Relaxed structures: PbSi2N4

In PbSi2N4, one Pb atom in 4 was replaced by Al, In or Sb. All runs used one cell of 28 atoms, in which the atoms and the lattice relaxed.

In substituting for Pb in PbSi2N4 (I-42d), 1 in 4, spin-polarized, relaxed in PBE (VASP):
{"group": "P-4", "cell": {"a": 6.895, "c": 7.053}, "sites": [["In", "1a", 0, 0, 0], ["N", "4h", 0.0492, 0.7472, 0.8352], ["N", "4h", 0.0501, 0.756, 0.4195], ["N", "4h", 0.2444, 0.4492, 0.6688], ["N", "4h", 0.2565, 0.4511, 0.0823], ["Pb", "1d", 0.5, 0.5, 0.5], ["Pb", "2g", 0, 0.5, 0.2504], ["Si", "4h", 0.0913, 0.2492, 0.6287], ["Si", "4h", 0.2469, 0.5954, 0.8747]]}
